Relaxed structures: BaSi2

One point defect at a time was put into BaSi2: Si-on-Ba antisite; C interstitial. The perfect cell has 27 atoms. Its lattice was held, and the atoms relaxed.

A neutral Si-on-Ba antisite in BaSi2 (P-3m1), 27-atom cell, relaxed in r2SCAN:
27
Lattice="6.086 3.5138 -5.3779 6.086 -3.5138 5.3779 0 -7.0275 -5.3779" pbc="T T T"
Si 6.082 -3.517 -9.487
Si 4.167 -4.622 -8.32
Si 7.999 -4.621 -8.322
Si 6.084 -1.305 -8.324
Ba 6.084 -3.515 -5.366
Si 6.083 -8.178 -3.217
Si 2.045 -1.184 -3.216
Si 10.122 -1.183 -3.216
Si 4.064 -4.681 -3.076
Si 8.103 -4.681 -3.075
Si 6.084 -1.183 -3.076
Si 6.084 -5.872 -2.398
Si 4.043 -2.336 -2.398
Si 8.125 -2.337 -2.398
Si 2.095 -5.818 -2.242
Si 10.073 -5.818 -2.242
Si 6.084 1.091 -2.242
Ba 6.084 -3.515 -0.141
Ba 4.149 -7.185 -0.045
Ba 8.019 -7.185 -0.045
Ba 1.938 -3.355 -0.044
Ba 10.23 -3.355 -0.044
Ba 3.873 -0.004 -0.044
Ba 8.295 -0.004 -0.044
Si 6.084 -5.861 2.797
Si 4.053 -2.343 2.798
Si 8.113 -2.343 2.798

A neutral Si-on-Ba antisite in BaSi2 (P-3m1), 27-atom cell, relaxed in PBEsol:
27
Lattice="6.0531 3.4948 -5.1984 6.0531 -3.4948 5.1984 0 -6.9895 -5.1984" pbc="T T T"
Si 6.053 -3.49 -9.19
Si 4.121 -4.61 -8.026
Si 7.982 -4.611 -8.023
Si 6.05 -1.262 -8.017
Ba 6.05 -3.497 -5.229
Si 6.051 -8.14 -3.072
Si 2.03 -1.175 -3.073
Si 10.071 -1.175 -3.073
Si 4.044 -4.655 -2.959
Si 8.057 -4.655 -2.959
Si 6.05 -1.179 -2.959
Si 6.05 -5.842 -2.35
Si 4.02 -2.324 -2.35
Si 8.081 -2.324 -2.351
Si 2.087 -5.784 -2.182
Si 10.013 -5.785 -2.183
Si 6.05 1.08 -2.184
Ba 6.05 -3.497 -0.127
Ba 4.111 -7.129 -0.04
Ba 7.989 -7.129 -0.04
Ba 1.936 -3.361 -0.04
Ba 10.165 -3.361 -0.041
Ba 3.876 -0.001 -0.04
Ba 8.225 -0.002 -0.041
Si 6.051 -5.825 2.693
Si 4.032 -2.331 2.692
Si 8.069 -2.331 2.692

A neutral C interstitial in BaSi2 (P-3m1), 27-atom cell, relaxed in r2SCAN:
28
Lattice="6.086 3.5138 -5.3779 6.086 -3.5138 5.3779 0 -7.0275 -5.3779" pbc="T T T"
Si 7.997 -4.617 -8.255
Si 3.86 -4.748 -8.154
Si 6.042 -0.969 -8.154
Ba 1.974 -3.592 -5.352
Ba 4.098 0.086 -5.352
Ba 8.019 -7.009 -5.303
Ba 6.054 -3.495 -5.33
Ba 10.079 -3.44 -5.303
Ba 11.948 -6.898 -5.05
Si 2.242 -1.294 -3.166
Si 4.08 -4.749 -3.047
Si 8.094 -4.673 -2.986
Si 6.153 -1.159 -3.047
Si 5.961 -8.196 -2.928
Si 10.078 -1.064 -2.928
Si 4.216 -2.434 -2.418
Si 6.073 -5.867 -2.299
Si 1.979 -5.766 -2.305
Si 8.118 -2.325 -2.299
Si 5.984 1.169 -2.305
Si 10.103 -5.833 -2.246
C 1.336 -0.771 -1.589
Ba 6.085 -3.513 -0.009
Ba 1.994 -3.313 -0.013
Ba 3.866 -0.07 -0.013
Si 6.123 -5.519 3.023
Si 7.841 -2.543 3.023
Si 3.928 -2.268 3.138

A neutral C interstitial in BaSi2 (P-3m1), 27-atom cell, relaxed in PBEsol:
28
Lattice="6.0531 3.4948 -5.1984 6.0531 -3.4948 5.1984 0 -6.9895 -5.1984" pbc="T T T"
Si 7.943 -4.586 -7.938
Si 3.826 -4.713 -7.84
Si 5.995 -0.957 -7.84
Ba 1.944 -3.591 -5.173
Ba 4.082 0.112 -5.173
Ba 7.968 -6.977 -5.119
Ba 6.026 -3.479 -5.142
Ba 10.026 -3.412 -5.119
Ba 11.867 -6.852 -4.897
Si 2.27 -1.311 -3.106
Si 4.052 -4.725 -2.926
Si 8.058 -4.652 -2.865
Si 6.118 -1.146 -2.926
Si 5.929 -8.145 -2.785
Si 10.018 -1.062 -2.785
Si 1.957 -5.731 -2.273
Si 4.205 -2.428 -2.338
Si 5.942 1.171 -2.273
Si 6.041 -5.829 -2.239
Si 10.045 -5.799 -2.168
Si 8.068 -2.317 -2.239
C 1.342 -0.775 -1.548
Ba 6.052 -3.494 0.02
Ba 1.986 -3.299 -0.01
Ba 3.85 -0.07 -0.01
Si 6.11 -5.5 2.864
Si 7.818 -2.541 2.864
Si 3.895 -2.249 3.008
